Orthorhombic Sr4MnOsO8 from first principles

The starting structure is that of Sr4RuFeO8 (Cmmm), with Fe replaced by Mn, and Ru replaced by Os.

Method
VASP relaxed the atoms and the lattice in PBE+U, with PBE PAW potentials (O, Mn_pv, Sr_sv, Os), a 520 eV cutoff, Gaussian smearing of 0.05 eV, U = 3.9 eV on Mn d and 5×5×4 k-points along the computed cell's own vectors. r2SCAN was run once at that geometry, with no U, from the same starting spins. The spins are collinear and spin–orbit coupling is left out, so no moment has an orbital part. An atom's moment is the part within a sphere round it, so the atoms' moments needn't add up to the cell's. In a test, such moments on V to Ni lay typically 0.2 to 0.4 μB from measured ordered moments. In a test, a search of spin orders like the one below ended with antiparallel spins for three in four known antiferromagnets, and with parallel ones for seven in eight ferromagnets.

Computing times, on virtual CPUs of a shared server
Method | k-points | Work | Runs | Total CPU time
PBE+U (VASP) | 5×5×4 | 1 cell of 14 atoms, relaxed | 7 | 3.4 h
r2SCAN (VASP) | 5×5×4 | 1 cell of 14 atoms, fixed geometry | 1 | 33 min
A total includes any relaxation, mostly from another method's geometry, and further runs for band edges, spin states, other properties or references, whose cells and meshes can differ.

The PBE+U formation energy is against the pure elements, each relaxed by the same method but with no U on Mn. It includes the fitted corrections of Wang et al. (2021) that the Materials Project uses: −0.687 eV for each O and −1.668 eV for each Mn. In a test on known compounds, such values lay typically 0.05 eV per atom from measured enthalpies, and over 0.18 in one case of ten. It doesn't show whether the crystal is stable against other compounds.

Structure
The crystal is orthorhombic, Cmmm (No. 65), with a = 5.667 Å, b = 12.480 Å, c = 5.665 Å. These and the sites are of the conventional cell, and the computed one has 14 atoms.

Element | Site | Position | Spin moment in PBE+U (μB) | Spin moment in r2SCAN (μB)
O | 8o | 0.2554, 0, 0.2557 | −0.10 | −0.10
O | 4i | 0, 0.1579, 0 | −0.07 | −0.04
O | 4j | 0, 0.3383, 1/2 | −0.08 | −0.08
Mn | 2a | 0, 0, 0 | 3.82 | 3.67
Sr | 4i | 0, 0.3548, 0 | −0.01 | 0.00
Sr | 4j | 0, 0.1425, 1/2 | −0.01 | 0.00
Os | 2c | 0, 1/2, 1/2 | −1.90 | −1.98

Results
Property | Method and value
Net spin moment of the 14-atom cell | PBE+U gives 1.00 μB, r2SCAN gives 1.00 μB
Formation energy | PBE+U gives −2.628 eV/atom
Volume | PBE+U gives 14.31 Å³ per atom

In PBE+U the state given has antiparallel spins that don't cancel, and a gap at the computed k-points. Its spins started with sizes of 5 μB on Mn and 1 μB on Os. The crystal was first relaxed from a start with parallel spins, and two other patterns of signs were then tried at that geometry. The lower lay 55 meV per atom of Mn or Os below the first state, so it was relaxed in its turn and is the one given. The first had parallel spins, with a net moment of 6.92 μB for this cell. An order that wasn't tried may lie lower. The relaxation kept the symmetry of the atoms and their starting spins. Any distortions of under 0.02 Å were then averaged out.